Relaxed structures: NbTi3Si4

One point defect at a time was put into NbTi3Si4: Si vacancy (site 2 of 2); Nb vacancy. The perfect cell has 32 atoms. Its lattice was held, and the atoms relaxed.

A neutral Si vacancy (site 2 of 2) in NbTi3Si4 (Pmmm), 32-atom cell, relaxed in PBE (Quantum ESPRESSO):
{"group": "Fmm2", "cell": {"a": 8.82, "b": 14.347, "c": 15.161}, "sites": [["Nb", "8b", 0.25, 0.25, 0.4064], ["Nb", "8d", 0.2467, 0, 0.8931], ["Si", "4a", 0, 0, 0.0231], ["Si", "4a", 0, 0, 0.2741], ["Si", "4a", 0, 0, 0.5294], ["Si", "8c", 0, 0.2489, 0.2752], ["Si", "8c", 0, 0.2492, 0.5263], ["Si", "16e", 0.2458, 0.1315, 0.7732], ["Si", "16e", 0.2482, 0.1191, 0.5277], ["Ti", "8b", 0.25, 0.25, 0.1439], ["Ti", "8c", 0, 0.1232, 0.3993], ["Ti", "8c", 0, 0.1245, 0.1505], ["Ti", "8c", 0, 0.1256, 0.6546], ["Ti", "8c", 0, 0.126, 0.8968], ["Ti", "8d", 0.2492, 0, 0.6573]]}
